Relaxed structures: P2TeO8

Biaxial strain was applied to P2TeO8 in the (001) plane. Positive strain is tensile. Indices refer to the conventional cell of the ordered crystal (Pnnm). The atoms and the rest of the lattice relaxed, so that the only stress is the imposed one.

P2TeO8 (Pnnm), +1.5% biaxial strain in the (001) plane, relaxed in PBE (VASP):
{"group": "Pnnm", "cell": {"a": 7.145, "b": 7.873, "c": 5.176}, "sites": [["O", "4g", 0.0157, 0.6811, 0.5], ["O", "4g", 0.1184, 0.2259, 0], ["O", "8h", 0.1833, 0.93, 0.2602], ["P", "4g", 0.1726, 0.7993, 0.5], ["Te", "2a", 0, 0, 0]]}

P2TeO8 (Pnnm), +3% biaxial strain in the (001) plane, relaxed in PBE (VASP):
{"group": "Pnnm", "cell": {"a": 7.251, "b": 7.989, "c": 5.146}, "sites": [["O", "4g", 0.0123, 0.6784, 0.5], ["O", "4g", 0.1267, 0.2198, 0], ["O", "8h", 0.1788, 0.9237, 0.2596], ["P", "4g", 0.1681, 0.7937, 0.5], ["Te", "2a", 0, 0, 0]]}

P2TeO8 (Pnnm), +4.5% biaxial strain in the (001) plane, relaxed in PBE (VASP):
{"group": "Pnnm", "cell": {"a": 7.357, "b": 8.106, "c": 5.118}, "sites": [["O", "4g", 0.0096, 0.6762, 0.5], ["O", "4g", 0.1343, 0.2142, 0], ["O", "8h", 0.1747, 0.9181, 0.2591], ["P", "4g", 0.1642, 0.7889, 0.5], ["Te", "2a", 0, 0, 0]]}

P2TeO8 (Pnnm), +4.5% biaxial strain in the (001) plane, other dimensions held, relaxed in PBE (VASP):
{"group": "Pnnm", "cell": {"a": 7.357, "b": 8.106, "c": 5.206}, "sites": [["O", "4g", 0.007, 0.6778, 0.5], ["O", "4g", 0.1363, 0.2143, 0], ["O", "8h", 0.1735, 0.9179, 0.2605], ["P", "4g", 0.1623, 0.7901, 0.5], ["Te", "2a", 0, 0, 0]]}
